Gd2Rh3Al9 (Cmcm)

The starting structure is Materials Project mp-1213364.

VASP relaxed the atoms and the lattice in PBE+U, with PBE PAW potentials (Al, Rh_pv, Gd), a 520 eV cutoff, Gaussian smearing of 0.1 eV, U = 6 eV on Gd f and 4×4×3 k-points along the computed cell's own vectors. The spins are collinear and spin–orbit coupling is left out, so no moment has an orbital part. An atom's moment is the part within a sphere round it, so the atoms' moments needn't add up to the cell's. In a test, a search of spin orders like the one below ended with antiparallel spins for three in four known antiferromagnets, and with parallel ones for seven in eight ferromagnets.

Computing times, on virtual CPUs of a shared server
Method | k-points | Work | Runs | Total CPU time
PBE+U (VASP) | 4×4×3 | 1 cell of 28 atoms, relaxed | 6 | 16 h
A total includes any relaxation, mostly from another method's geometry, and further runs for band edges, spin states, other properties or references, whose cells and meshes can differ.

The PBE+U formation energy is against the pure elements, each relaxed by the same method, and has no fitted corrections. In a test on known compounds, such values lay typically 0.05 eV per atom from measured enthalpies, and over 0.18 in one case of ten. It doesn't show whether the crystal is stable against other compounds.

The crystal is orthorhombic (Cmcm). Its 28-atom cell in POSCAR format:
Gd2Rh3Al9
1.0
6.5304 -3.8195 0
6.5304 3.8195 0
0 0 9.5291
Al Rh Gd
18 6 4
Direct
0.8706 0.1294 0.25
0.1294 0.8706 0.75
0.6644 0.0016 0.0743
0.3356 0.9984 0.9257
0.3356 0.9984 0.5743
0.9984 0.3356 0.4257
0.6644 0.0016 0.4257
0.0016 0.6644 0.5743
0.0016 0.6644 0.9257
0.9984 0.3356 0.0743
0.6666 0.3334 0.5485
0.3334 0.6666 0.4515
0.3334 0.6666 0.0485
0.6666 0.3334 0.9515
0.4503 0.34 0.25
0.5497 0.66 0.75
0.66 0.5497 0.25
0.34 0.4503 0.75
0.6717 0.6717 0
0.3283 0.3283 0
0.3283 0.3283 0.5
0.6717 0.6717 0.5
0 0 0
0 0 0.5
0.3281 0.9953 0.25
0.6719 0.0047 0.75
0.0047 0.6719 0.25
0.9953 0.3281 0.75

Spin moments in μB, in the same order of atoms:
PBE+U: 0.00 0.00 0.00 0.00 0.00 0.00 0.00 0.00 0.00 0.00 0.00 0.00 0.00 0.00 0.00 0.00 0.00 0.00 0.00 0.00 0.00 0.00 0.00 0.00 6.93 6.93 −6.93 −6.93

Net spin moment of the 28-atom cell: PBE+U gives 0.00 μB
Formation energy: PBE+U gives −0.812 eV/atom
Volume: PBE+U gives 16.98 Å³ per atom

In PBE+U the state given has antiparallel spins that cancel, and no gap or one of under 0.1 eV. Its spins started with sizes of 7 μB on Gd. The crystal was first relaxed from a start with parallel spins, and two other patterns of signs were then tried at that geometry. The lower lay 1 meV per atom of Gd below the first state, so it was relaxed in its turn and is the one given. The first had parallel spins, with a net moment of 28.82 μB for this cell. So small a difference leaves the true order open. The relaxation kept the symmetry of the atoms and their starting spins. Any distortions of under 0.02 Å were then averaged out.

The measured lattice constant b is 7.6455 Å at 293 K (Hayashi et al., 2023), while PBE+U gives 7.639 Å. The measured lattice constant c is 9.5117 Å at 293 K (Hayashi et al., 2023), while PBE+U gives 9.529 Å. The measured lattice constant a is 13.0538 Å at 293 K (Hayashi et al., 2023), while PBE+U gives 13.061 Å.